Relaxed structures: Ca3Ni3Ga8

In Ca3Ni3Ga8, one Ga atom in 16 (7-fold site) was replaced by Si or Zn. All runs used one cell of 28 atoms, in which the atoms and the lattice relaxed.

Ca3Ni3Ga8 (P-1), relaxed in r2SCAN:
{"group": "P-1", "cell": {"a": 4.303, "b": 7.981, "c": 8.138, "alpha": 64.59, "beta": 74.67, "gamma": 74.37}, "sites": [["Ca", "1a", 0, 0, 0], ["Ca", "2i", 0.2875, 0.7245, 0.7003], ["Ga", "2i", 0.1327, 0.1579, 0.5767], ["Ga", "2i", 0.1446, 0.5628, 0.1484], ["Ga", "2i", 0.3477, 0.0383, 0.2664], ["Ga", "2i", 0.4897, 0.3401, 0.6797], ["Ni", "1g", 0, 0.5, 0.5], ["Ni", "2i", 0.3341, 0.3346, 0.9965]]}

Ca3Ni3Ga8 (P-1), relaxed in PBEsol:
{"group": "P-1", "cell": {"a": 4.298, "b": 7.927, "c": 8.068, "alpha": 106.69, "beta": 105.45, "gamma": 105.72}, "sites": [["Ca", "1a", 0, 0, 0], ["Ca", "2i", 0.0116, 0.7243, 0.2987], ["Ga", "2i", 0.169, 0.66, 0.6786], ["Ga", "2i", 0.2916, 0.1578, 0.4254], ["Ga", "2i", 0.2939, 0.4383, 0.1491], ["Ga", "2i", 0.3861, 0.0383, 0.734], ["Ni", "1h", 0.5, 0.5, 0.5], ["Ni", "2i", 0.3308, 0.6661, 0.9963]]}

Ca3Ni3Ga8 (P-1), relaxed in r2SCAN+rVV10:
{"group": "P-1", "cell": {"a": 4.287, "b": 7.94, "c": 8.101, "alpha": 64.64, "beta": 74.66, "gamma": 74.36}, "sites": [["Ca", "1a", 0, 0, 0], ["Ca", "2i", 0.2876, 0.7242, 0.7002], ["Ga", "2i", 0.1331, 0.1574, 0.5764], ["Ga", "2i", 0.1439, 0.5628, 0.1498], ["Ga", "2i", 0.3476, 0.0386, 0.2663], ["Ga", "2i", 0.49, 0.3395, 0.6797], ["Ni", "1g", 0, 0.5, 0.5], ["Ni", "2i", 0.3334, 0.3358, 0.9967]]}

Ca3Ni3Ga8 (P-1), relaxed in HSE06:
{"group": "P-1", "cell": {"a": 4.342, "b": 8.015, "c": 8.155, "alpha": 64.45, "beta": 74.57, "gamma": 74.3}, "sites": [["Ca", "1a", 0, 0, 0], ["Ca", "2i", 0.2863, 0.7254, 0.7016], ["Ga", "2i", 0.1329, 0.1595, 0.5749], ["Ga", "2i", 0.1451, 0.5603, 0.1498], ["Ga", "2i", 0.3473, 0.0396, 0.2658], ["Ga", "2i", 0.4897, 0.3425, 0.6772], ["Ni", "1g", 0, 0.5, 0.5], ["Ni", "2i", 0.3344, 0.3377, 0.9929]]}

Ca3Ni3Ga8 (P-1), relaxed in HISS:
{"group": "P-1", "cell": {"a": 4.314, "b": 7.972, "c": 8.115, "alpha": 64.54, "beta": 74.6, "gamma": 74.32}, "sites": [["Ca", "1a", 0, 0, 0], ["Ca", "2i", 0.2862, 0.7256, 0.7016], ["Ga", "2i", 0.1328, 0.1594, 0.5752], ["Ga", "2i", 0.1445, 0.56, 0.1514], ["Ga", "2i", 0.3468, 0.0395, 0.2669], ["Ga", "2i", 0.4898, 0.3434, 0.6764], ["Ni", "1g", 0, 0.5, 0.5], ["Ni", "2i", 0.3335, 0.3403, 0.9921]]}

Si substituting for Ga (7-fold site) in Ca3Ni3Ga8 (P-1), 1 in 16, relaxed in r2SCAN:
28
Lattice="7.6677 -2.1459 -0.0042 3.0455 2.1495 7.2324 -0.0031 -8.5944 0.0002" pbc="T T T"
Ni 5.11 -8.601 0.023
Ga 4.761 -6.435 1.022
Ga 4.786 -2.157 1.059
Ga 1.086 -6.44 1.917
Ga 1.104 -2.155 1.946
Ca 3.029 -4.301 2.165
Ca 3.018 0.005 2.16
Ga 6.022 -8.572 2.309
Ga 6.027 -4.316 2.322
Ga 7.711 -6.449 3.061
Ga 7.732 -2.141 3.063
Ni 5.316 -6.459 3.631
Ni 5.347 -2.128 3.639
Ga 2.919 -6.456 4.152
Ga 2.934 -2.137 4.152
Ga 4.68 -4.284 4.916
Ga 4.659 -0.005 4.945
Ca 7.686 -8.6 5.062
Ca 7.694 -4.286 5.059
Ga 9.609 -6.445 5.323
Si 9.625 -2.144 5.313
Ga 5.942 -6.443 6.16
Ga 5.977 -2.147 6.211
Ni 5.553 -4.303 7.195
Ca 3.066 -2.119 7.213
Ni 8.308 -2.139 7.206
Ni 5.602 0.009 7.221
Ca 3.063 2.12 7.221

Si substituting for Ga (7-fold site) in Ca3Ni3Ga8 (P-1), 1 in 16, relaxed in PBEsol:
28
Lattice="7.6072 -2.1447 -0.0024 3.0231 2.148 7.1592 -0.0025 -8.5876 -0.0003" pbc="T T T"
Ni 5.07 -8.595 0.028
Ga 4.72 -6.43 1.027
Ga 4.738 -2.156 1.06
Ga 1.076 -6.435 1.888
Ga 1.093 -2.153 1.92
Ca 3.002 -4.298 2.135
Ca 2.992 0.005 2.134
Ga 5.98 -8.571 2.297
Ga 5.985 -4.308 2.31
Ga 7.664 -6.445 3.046
Ga 7.691 -2.139 3.056
Ni 5.277 -6.453 3.59
Ni 5.309 -2.127 3.601
Ga 2.892 -6.448 4.099
Ga 2.909 -2.138 4.097
Ga 4.64 -4.281 4.857
Ga 4.617 -0.005 4.885
Ca 7.629 -8.591 5.02
Ca 7.638 -4.286 5.017
Ga 9.538 -6.441 5.275
Si 9.542 -2.142 5.253
Ga 5.9 -6.438 6.089
Ga 5.938 -2.145 6.137
Ni 5.517 -4.299 7.12
Ca 3.042 -2.111 7.137
Ni 8.239 -2.138 7.139
Ni 5.554 0.01 7.145
Ca 3.034 2.112 7.151

Si substituting for Ga (7-fold site) in Ca3Ni3Ga8 (P-1), 1 in 16, relaxed in r2SCAN+rVV10:
28
Lattice="7.6255 -2.1398 -0.0082 3.0248 2.143 7.2007 -0.0024 -8.5675 -0.0003" pbc="T T T"
Ni 5.073 -8.574 0.02
Ga 4.737 -6.416 1.029
Ga 4.763 -2.149 1.064
Ga 1.082 -6.42 1.905
Ga 1.099 -2.147 1.934
Ca 3.013 -4.287 2.152
Ca 3.002 0.004 2.151
Ga 5.994 -8.546 2.298
Ga 5.997 -4.303 2.311
Ga 7.678 -6.429 3.047
Ga 7.698 -2.135 3.051
Ni 5.287 -6.438 3.611
Ni 5.318 -2.122 3.619
Ga 2.896 -6.434 4.129
Ga 2.912 -2.132 4.131
Ga 4.646 -4.271 4.891
Ga 4.627 -0.006 4.919
Ca 7.639 -8.572 5.035
Ca 7.646 -4.275 5.034
Ga 9.552 -6.425 5.297
Si 9.565 -2.138 5.286
Ga 5.903 -6.424 6.121
Ga 5.935 -2.14 6.169
Ni 5.53 -4.29 7.161
Ca 3.043 -2.113 7.182
Ni 8.244 -2.133 7.173
Ni 5.577 0.009 7.187
Ca 3.041 2.114 7.19

Si substituting for Ga (7-fold site) in Ca3Ni3Ga8 (P-1), 1 in 16, relaxed in HSE06:
28
Lattice="7.6853 -2.1639 -0.0118 3.0452 2.1673 7.2395 -0.0028 -8.6655 0.0001" pbc="T T T"
Ni 5.12 -8.673 0.048
Ga 4.758 -6.49 1.029
Ga 4.784 -2.174 1.061
Ga 1.097 -6.492 1.906
Ga 1.118 -2.174 1.954
Ca 3.028 -4.336 2.156
Ca 3.016 0.004 2.151
Ga 6.027 -8.642 2.331
Ga 6.03 -4.353 2.339
Ga 7.724 -6.504 3.075
Ga 7.758 -2.157 3.079
Ni 5.324 -6.515 3.636
Ni 5.361 -2.141 3.636
Ga 2.919 -6.51 4.141
Ga 2.941 -2.155 4.143
Ga 4.697 -4.321 4.896
Ga 4.669 -0.004 4.927
Ca 7.705 -8.671 5.071
Ca 7.715 -4.322 5.069
Ga 9.616 -6.5 5.326
Si 9.617 -2.161 5.296
Ga 5.964 -6.497 6.161
Ga 5.99 -2.163 6.201
Ni 5.567 -4.334 7.171
Ni 8.312 -2.158 7.227
Ca 3.06 -2.119 7.22
Ni 5.613 0.006 7.202
Ca 3.062 2.119 7.227

Si substituting for Ga (7-fold site) in Ca3Ni3Ga8 (P-1), 1 in 16, relaxed in HISS:
28
Lattice="7.6408 -2.1517 -0.0153 3.0242 2.1549 7.2069 -0.0024 -8.615 -0.0004" pbc="T T T"
Ni 5.071 -8.621 0.051
Ga 4.736 -6.454 1.041
Ga 4.76 -2.16 1.065
Ga 1.097 -6.454 1.906
Ga 1.114 -2.16 1.952
Ca 3.01 -4.31 2.145
Ca 2.997 0.003 2.142
Ga 5.99 -8.591 2.323
Ga 5.991 -4.328 2.333
Ga 7.681 -6.466 3.057
Ga 7.718 -2.145 3.063
Ni 5.292 -6.478 3.618
Ni 5.33 -2.13 3.615
Ga 2.899 -6.471 4.123
Ga 2.92 -2.142 4.126
Ga 4.672 -4.296 4.868
Ga 4.645 -0.005 4.895
Ca 7.658 -8.619 5.043
Ca 7.668 -4.299 5.042
Ga 9.553 -6.462 5.29
Si 9.553 -2.148 5.262
Ga 5.922 -6.46 6.118
Ga 5.944 -2.15 6.153
Ni 5.554 -4.308 7.132
Ca 3.038 -2.109 7.189
Ni 8.24 -2.145 7.195
Ni 5.594 0.005 7.161
Ca 3.04 2.11 7.197

Zn substituting for Ga (7-fold site) in Ca3Ni3Ga8 (P-1), 1 in 16, relaxed in r2SCAN:
28
Lattice="7.6976 -2.1504 -0.0186 3.0421 2.1486 7.2204 0.001 -8.598 0.0006" pbc="T T T"
Ni 5.115 -8.599 0.009
Ca 7.683 -6.435 -0.008
Ni 5.084 -4.3 0.016
Ga 4.78 -6.448 1.068
Ga 4.779 -2.15 1.068
Ga 1.101 -6.455 1.926
Ga 1.112 -2.145 1.931
Ca 3.033 -4.301 2.169
Ca 3.037 0 2.162
Ga 6.052 -8.604 2.305
Ga 6.064 -4.297 2.289
Ga 7.766 -2.152 3.032
Ga 7.789 -6.448 3.052
Ni 5.384 -6.436 3.586
Ni 5.374 -2.163 3.588
Ga 2.988 -6.459 4.181
Ga 2.985 -2.14 4.184
Ga 4.685 -4.3 4.888
Ga 4.663 0.002 4.902
Ca 7.714 -8.614 5.049
Ca 7.719 -4.285 5.052
Ga 9.634 -6.45 5.274
Zn 9.663 -2.151 5.26
Ga 5.955 -6.448 6.126
Ga 5.95 -2.153 6.128
Ni 5.614 -4.303 7.192
Ni 5.616 0.003 7.187
Ca 10.727 -0.016 7.197

Zn substituting for Ga (7-fold site) in Ca3Ni3Ga8 (P-1), 1 in 16, relaxed in PBEsol:
28
Lattice="7.6395 -2.1474 -0.0183 3.0193 2.1458 7.1501 0.0009 -8.5865 0.0007" pbc="T T T"
Ni 5.089 -8.589 0.011
Ca 7.626 -6.416 -0.012
Ni 5.065 -4.293 0.014
Ga 4.74 -6.439 1.06
Ga 4.738 -2.148 1.062
Ga 1.09 -6.445 1.901
Ga 1.108 -2.144 1.917
Ca 3.012 -4.297 2.137
Ca 3.015 0.002 2.13
Ga 6.011 -8.592 2.293
Ga 6.025 -4.292 2.275
Ga 7.735 -6.441 3.036
Ga 7.721 -2.148 3.027
Ni 5.341 -6.429 3.553
Ni 5.335 -2.159 3.555
Ga 2.953 -6.451 4.123
Ga 2.951 -2.137 4.124
Ga 4.645 -4.294 4.833
Ga 4.622 0.001 4.847
Ca 7.653 -8.597 5.011
Ca 7.659 -4.284 5.013
Ga 9.567 -6.441 5.229
Zn 9.584 -2.147 5.195
Ga 5.914 -6.44 6.066
Ga 5.912 -2.149 6.066
Ni 5.56 -4.296 7.12
Ni 5.563 0.002 7.118
Ca 10.644 -0.027 7.13

Zn substituting for Ga (7-fold site) in Ca3Ni3Ga8 (P-1), 1 in 16, relaxed in r2SCAN+rVV10:
28
Lattice="7.6586 -2.1426 -0.0227 3.0227 2.1405 7.1882 0.0014 -8.5655 0.0005" pbc="T T T"
Ni 5.084 -8.567 0.005
Ca 7.645 -6.407 -0.014
Ni 5.056 -4.284 0.011
Ga 4.759 -6.424 1.067
Ga 4.758 -2.142 1.069
Ga 1.095 -6.431 1.916
Ga 1.108 -2.137 1.925
Ca 3.019 -4.286 2.157
Ca 3.023 0.001 2.151
Ga 6.025 -8.569 2.295
Ga 6.037 -4.283 2.277
Ga 7.753 -6.425 3.037
Ga 7.731 -2.144 3.019
Ni 5.355 -6.413 3.57
Ni 5.345 -2.155 3.57
Ga 2.965 -6.435 4.159
Ga 2.962 -2.132 4.161
Ga 4.654 -4.283 4.863
Ga 4.631 0 4.878
Ca 7.67 -8.58 5.025
Ca 7.675 -4.271 5.027
Ga 9.583 -6.425 5.247
Zn 9.607 -2.143 5.228
Ga 5.918 -6.424 6.09
Ga 5.914 -2.145 6.092
Ni 5.587 -4.287 7.159
Ni 5.59 0.003 7.156
Ca 10.668 -0.02 7.161

Zn substituting for Ga (7-fold site) in Ca3Ni3Ga8 (P-1), 1 in 16, relaxed in HSE06:
28
Lattice="7.7421 -2.1704 -0.0118 3.0664 2.1698 7.2248 0.0002 -8.681 0.0005" pbc="T T T"
Ni 5.136 -8.681 0.036
Ca 7.728 -6.509 0.003
Ni 5.088 -4.341 0.049
Ga 4.789 -6.51 1.08
Ga 4.795 -2.17 1.082
Ga 1.118 -6.519 1.94
Ga 1.125 -2.163 1.934
Ca 3.039 -4.341 2.157
Ca 3.046 -0.001 2.152
Ga 6.076 -8.684 2.328
Ga 6.088 -4.341 2.308
Ga 7.794 -2.174 3.046
Ga 7.827 -6.508 3.073
Ni 5.42 -6.494 3.59
Ni 5.407 -2.186 3.592
Ga 3.022 -6.517 4.17
Ga 3.019 -2.164 4.176
Ga 4.727 -4.342 4.874
Ga 4.712 0.005 4.887
Ca 7.775 -8.694 5.071
Ca 7.777 -4.328 5.073
Ga 9.685 -6.51 5.277
Zn 9.721 -2.172 5.274
Ga 6.013 -6.51 6.126
Ga 6.005 -2.174 6.123
Ni 5.66 -4.345 7.177
Ni 5.67 0.004 7.172
Ca 10.802 -0.002 7.206

Zn substituting for Ga (7-fold site) in Ca3Ni3Ga8 (P-1), 1 in 16, relaxed in HISS:
28
Lattice="7.7068 -2.1558 -0.0212 3.0437 2.1556 7.1935 0 -8.6233 0.0003" pbc="T T T"
Ni 5.099 -8.623 0.031
Ca 7.694 -6.467 -0.006
Ni 5.05 -4.312 0.048
Ga 4.77 -6.467 1.076
Ga 4.776 -2.155 1.08
Ga 1.111 -6.477 1.945
Ga 1.117 -2.146 1.938
Ca 3.02 -4.312 2.142
Ca 3.028 -0.001 2.137
Ga 6.039 -8.625 2.317
Ga 6.052 -4.313 2.296
Ga 7.747 -2.159 3.02
Ga 7.785 -6.464 3.05
Ni 5.391 -6.45 3.57
Ni 5.377 -2.172 3.571
Ga 3.008 -6.472 4.151
Ga 3.004 -2.152 4.158
Ga 4.704 -4.312 4.843
Ga 4.688 0.005 4.859
Ca 7.734 -8.636 5.045
Ca 7.737 -4.299 5.047
Ga 9.634 -6.466 5.233
Zn 9.673 -2.157 5.23
Ga 5.975 -6.466 6.087
Ga 5.969 -2.159 6.084
Ni 5.636 -4.316 7.14
Ni 5.648 0.004 7.136
Ca 10.745 -8.624 7.164
